Cs2Na2Mg3CdSb4 (Cm)

Cs2Na2Mg3CdSb4 was derived from CsNaCd2Sb2 (P-3m1) by replacing 75% of the Cd by Mg in an ordered pattern.

How was it computed?
r2SCAN: meta-GGA DFT (VASP), gave the structure
HSE06: hybrid DFT (VASP), at the r2SCAN geometry
PBEsol: plane-wave DFT (VASP), relaxed for itself

Computing times, on virtual CPUs of a shared AMD EPYC server
Method | k-points | One run
r2SCAN (VASP) | 6×6×6 | not given
r2SCAN (GPAW) | 6×6×6 | 38 min on 8 CPUs
PBEsol (VASP) | 6×6×6 | not given
HSE06 (VASP) | 3×3×3 | not given
One run is the wall time to compute the 12-atom cell from scratch, at fixed geometry with those k-points, plus any analysis of its bands, orbitals and charges, which differs between methods.

Spin-orbit coupling is left out of the properties listed below, though the crystal holds Sb.

What does the calculation predict?
Property | r2SCAN | HSE06 | PBEsol
Band gap (eV) | 0.91 | 1.15 | 0.54
Formation energy (eV/atom) | −0.604 | n/a | −0.463
Volume per atom (Å³) | 32.56 | n/a | 31.61
Harmonic-mean electron mass (m_e) | 0.198 | n/a | 0.176
Harmonic-mean hole mass (m_e) | 0.67 | n/a | 0.56

In r2SCAN the gap is indirect; the valence edge is mainly Sb p.

What is known of its stability?
At 0 K, the machine-learned potential SevenNet-0 finds a vibration that is very soft or unstable.

Where are the atoms?
The crystal is monoclinic, Cm (No. 8), with a = 20.505 Å, b = 4.918 Å, c = 8.517 Å, β = 114.5°. Its sites are Na 2a (0.2484, 0, 0.256), 2a (0.7535, 0, 0.746); Mg 2a (0.1846, 0, 0.851), 2a (0.6802, 0, 0.347), 2a (0.8131, 0, 0.145); Cd 2a (0.3207, 0, 0.655); Sb 2a (0.3494, 0, 0.021), 2a (0.8502, 0, 0.512), 2a (0.6513, 0, 0.984), 2a (0.1496, 0, 0.484); Cs 2a (0.9985, 0, 0.996), 2a (0.5005, 0, 0.503). Cs has 6 Sb at 3.97 to 4.02 Å.